Orthorhombic La2Ag3Au from first principles

La2Ag3Au was derived from La2Ag3Cu (Pmm2) by replacing Cu by Ni, then replacing Ni by Au.

Method
r2SCAN: meta-GGA DFT (our DFT code), gave the structure
HSE06: hybrid DFT (our DFT code), relaxed for itself
PBEsol: plane-wave DFT (our DFT code), relaxed for itself
SevenNet-0: machine-learned potential, relaxed for itself

Computing times, on virtual CPUs of a shared AMD EPYC server
Method | k-points | One run
r2SCAN (our DFT code) | 10×8×5 | 2 min on 1 CPU
r2SCAN (VASP) | 10×8×5 | not given
PBEsol (our DFT code) | 10×8×5 | 83 s on 1 CPU
r2SCAN+rVV10 (our DFT code) | 10×8×5 | 82 s on 1 CPU
HSE06 (our DFT code) | 8×7×4 | 3.5 min on 6 CPUs
SevenNet-0 | n/a | under 1 s on 1 CPU
One run is the wall time to compute the 6-atom cell from scratch, at fixed geometry with those k-points, plus any analysis of its bands, orbitals and charges, which differs between methods.

HSE06 tends to make a metal's bands too wide and its moments too large, so a GGA is often nearer to measurement. The density of states is a broadened average over interpolated bands, and can be 20% or more from the value at the Fermi level itself.

Structure
The crystal is orthorhombic, Pmm2 (No. 25), with a = 3.715 Å, b = 4.778 Å, c = 8.305 Å. Its sites are Au 1c (1/2, 0, 0.323); Ag 1c (1/2, 0, 0.658), 1d (1/2, 1/2, 0.151), 1d (1/2, 1/2, 0.820); La 1a (0, 0, 0.999), 1b (0, 1/2, 0.478).

Properties
Property | Method and value
Formation energy (eV/atom) | r2SCAN gives −0.460, HSE06 gives −0.443, PBEsol gives −0.413, SevenNet-0 gives −0.451
Volume per atom (Å³) | r2SCAN gives 24.57, HSE06 gives 25.05, PBEsol gives 23.37, SevenNet-0 gives 25.03
Bulk modulus (GPa) | SevenNet-0 gives 61
Density of states at E_F (states/eV per atom) | r2SCAN gives 0.78, HSE06 gives 0.63, PBEsol gives 0.84

It has no band gap in r2SCAN. It has none in HSE06 either.

Stability
At 0 K, SevenNet-0 finds a vibration that is very soft or unstable.